Computed properties of Pd12In2AlGa (I4/mmm)

Pd12In2AlGa was built from Ni6InGa (P4/mmm) by replacing 50% of the Ga by Al in an ordered pattern, then replacing Ni by Pd.

Method
The geometry is from PBEsol (VASP, 450 eV cutoff) under symmetry constraints. Values from the machine-learned potential SevenNet-l3i5 follow a separate relaxation.

Computing times, on virtual CPUs of a shared Intel Xeon server
Method | k-points | One run
PBEsol (VASP) | 7×7×7 | 2.4 min on 4 CPUs
r2SCAN (VASP) | 7×7×7 | 3.4 min on 12 CPUs
SevenNet-l3i5 | n/a | 1 s on 1 CPU
One run is the wall time to compute the 16-atom cell from scratch, at fixed geometry with those k-points, plus any analysis of its bands, orbitals and charges, which differs between methods.

The density of states is a broadened average over interpolated bands, and can be 20% or more from the value at the Fermi level itself.

Structure
The crystal is tetragonal (I4/mmm). Its primitive cell in fractional coordinates:
a, b, c = 5.555, 5.555, 8.707 Å; α, β, γ = 108.6°, 108.6°, 90°
Pd 0 0 0
Pd 0.5 0.5 0
Pd 0.25 0.25 0.5
Pd 0.75 0.75 0.5
Pd 0.3802 0.8802 0.261
Pd 0.8808 0.3808 0.261
Pd 0.6192 0.1192 0.739
Pd 0.1198 0.6198 0.739
Pd 0.8808 0.8802 0.261
Pd 0.3802 0.3808 0.261
Pd 0.1198 0.1192 0.739
Pd 0.6192 0.6198 0.739
Al 0.25 0.75 0.5
Ga 0.75 0.25 0.5
In 0.0008 0.5008 0.0015
In 0.4992 0.9992 0.9985

Properties
Property | Method and value
Formation energy (eV/atom) | PBEsol gives −0.494, SevenNet-l3i5 gives −0.503
Volume per atom (Å³) | PBEsol gives 14.99, SevenNet-l3i5 gives 15.80
Bulk modulus (GPa) | SevenNet-l3i5 gives 155
Density of states within 0.4 eV of E_F (states/eV per atom) | PBEsol gives 0.76

It has no band gap in PBEsol, and the states at the Fermi level are mainly Pd d.

Stability
At 0 K, SevenNet-l3i5 finds no imaginary vibration in a supercell of 64 atoms.